Relaxed structures: Ir3Co4

Films of Ir3Co4 were cut with (001) or (010) faces. Each has the bulk's composition, and bare surfaces. Indices refer to the conventional cell of the ordered crystal (P-1). On the cubic axes of the simpler crystal in which Co and Ir aren't told apart, (001) is of the type {331} and (010) is of the type {211}. The in-plane lattice was held at the bulk's, and all atoms relaxed.

The (001) surface of Ir3Co4 (P-1), 11.6 Å film, spin-polarized, relaxed in PBEsol:
28
Lattice="5.1051 0.0002 0 -1.3148 5.6402 0 0 0 23.782" pbc="T T F"
Ir 2.636 2.943 6.605
Co 0.158 2.939 6.686
Ir 3.948 0.933 7.391
Co 1.406 0.977 7.421
Co 1.389 4.475 8.144
Ir 3.959 4.503 8.103
Co 0.152 2.398 8.995
Co 2.725 2.409 9.012
Ir 1.458 0.346 9.831
Co 4.035 0.358 9.829
Ir 1.443 3.884 10.628
Co 4.035 3.902 10.627
Co 0.235 1.839 11.47
Ir 2.791 1.849 11.492
Co 0.245 5.399 12.312
Ir 2.794 5.389 12.29
Co 1.55 3.336 13.155
Ir 4.142 3.354 13.154
Co 2.865 1.24 13.953
Ir 0.337 1.252 13.951
Co 0.328 4.84 14.787
Co 2.86 4.829 14.77
Co 4.196 2.763 15.638
Ir 1.626 2.734 15.679
Co 0.389 0.621 16.361
Ir 2.952 0.665 16.391
Co 0.322 4.299 17.095
Ir 2.949 4.295 17.177

The (010) surface of Ir3Co4 (P-1), 10.4 Å film, spin-polarized, relaxed in PBEsol:
28
Lattice="6.2797 0.0004 0 -0.1297 5.1034 0 0 0 22.6278" pbc="T T F"
Ir 2.141 0.086 6.638
Co 2.143 2.58 6.671
Co 4.18 1.372 7.317
Ir 4.135 3.895 7.266
Ir 0.005 2.638 7.874
Co 0.079 0.136 7.969
Co 2.126 1.371 8.731
Co 2.069 3.899 8.733
Ir 4.247 0.122 9.468
Co 4.179 2.65 9.467
Co 0.079 1.407 10.157
Ir -0.009 3.945 10.187
Co 2.196 0.143 10.941
Ir 2.125 2.674 10.932
Ir 4.275 1.436 11.696
Co 4.203 3.967 11.687
Ir 0.129 0.165 12.441
Co 0.041 2.702 12.471
Co 2.221 1.459 13.161
Ir 2.152 3.988 13.16
Co 4.33 0.211 13.894
Co 4.273 2.739 13.897
Co 0.04 3.973 14.658
Ir 0.115 1.471 14.754
Co 2.22 2.738 15.31
Ir 2.264 0.214 15.361
Co 4.257 1.53 15.957
Ir 4.258 4.024 15.989
